Relaxed structures: Ba2In2O5

In Ba2In2O5, a fraction x of the In atoms was replaced by Al. Every composition used one cell of 9 atoms with 2 of these sites, and the atoms and the lattice relaxed.

Ba2In2O5 (I-42m), relaxed in PBEsol (our DFT code):
{"group": "I-42m", "cell": {"a": 5.743, "c": 9.357}, "sites": [["Ba", "4c", 0, 0.5, 0], ["In", "4e", 0, 0, 0.2219], ["O", "2a", 0, 0, 0], ["O", "8i", 0.2241, 0.2241, 0.6774]]}

Ba2In2O5 (I-42m), relaxed in r2SCAN+D3(BJ) (our DFT code):
{"group": "I-42m", "cell": {"a": 5.795, "c": 9.228}, "sites": [["Ba", "4c", 0, 0.5, 0], ["In", "4e", 0, 0, 0.2231], ["O", "2a", 0, 0, 0], ["O", "8i", 0.2257, 0.2257, 0.6829]]}

Ba2In2O5 (I-42m), relaxed in PBEsol+D3 (SIESTA):
{"group": "I-42m", "cell": {"a": 5.753, "c": 9.421}, "sites": [["Ba", "4c", 0, 0.5, 0], ["In", "4e", 0, 0, 0.2224], ["O", "2a", 0, 0, 0], ["O", "8i", 0.2241, 0.2241, 0.6751]]}

Ba2AlInO5 (Fmm2), unstable to distortion according to a learned potential, relaxed in PBEsol (our DFT code):
{"group": "Fmm2", "cell": {"a": 7.786, "b": 8.256, "c": 8.556}, "sites": [["Al", "4a", 0, 0, 0.7834], ["Ba", "8b", 0.25, 0.25, 0.0088], ["In", "4a", 0, 0, 0.2306], ["O", "4a", 0, 0, 0.9887], ["O", "8c", 0, 0.2382, 0.2944], ["O", "8d", 0.2059, 0, 0.6955]]}

Ba2AlInO5 (Fmm2), unstable to distortion according to a learned potential, relaxed in r2SCAN+D3(BJ) (our DFT code):
{"group": "Fmm2", "cell": {"a": 7.797, "b": 8.311, "c": 8.527}, "sites": [["Al", "4a", 0, 0, 0.784], ["Ba", "8b", 0.25, 0.25, 0.0089], ["In", "4a", 0, 0, 0.2308], ["O", "4a", 0, 0, 0.9885], ["O", "8c", 0, 0.2375, 0.2904], ["O", "8d", 0.2058, 0, 0.6991]]}

Ba2AlInO5 (Fmm2), unstable to distortion according to a learned potential, relaxed in PBEsol+D3 (SIESTA):
{"group": "Fmm2", "cell": {"a": 7.812, "b": 8.254, "c": 8.525}, "sites": [["Al", "4a", 0, 0, 0.783], ["Ba", "8b", 0.25, 0.25, 0.009], ["In", "4a", 0, 0, 0.233], ["O", "4a", 0, 0, 0.9897], ["O", "8c", 0, 0.2413, 0.2922], ["O", "8d", 0.2073, 0, 0.6959]]}

Ba2Al2O5 (I-42m), unstable to distortion according to a learned potential, relaxed in PBEsol (our DFT code):
{"group": "I-42m", "cell": {"a": 5.517, "c": 8.239}, "sites": [["Al", "4e", 0, 0, 0.2154], ["Ba", "4c", 0, 0.5, 0], ["O", "2a", 0, 0, 0], ["O", "8i", 0.2141, 0.2141, 0.7134]]}

Ba2Al2O5 (I-42m), unstable to distortion according to a learned potential, relaxed in r2SCAN+D3(BJ) (our DFT code):
{"group": "I-42m", "cell": {"a": 5.568, "c": 8.212}, "sites": [["Al", "4e", 0, 0, 0.2149], ["Ba", "4c", 0, 0.5, 0], ["O", "2a", 0, 0, 0], ["O", "8i", 0.2094, 0.2094, 0.7137]]}

Ba2Al2O5 (I-42m), unstable to distortion according to a learned potential, relaxed in PBEsol+D3 (SIESTA):
{"group": "I-42m", "cell": {"a": 5.471, "c": 8.249}, "sites": [["Al", "4e", 0, 0, 0.2161], ["Ba", "4c", 0, 0.5, 0], ["O", "2a", 0, 0, 0], ["O", "8i", 0.2219, 0.2219, 0.7192]]}
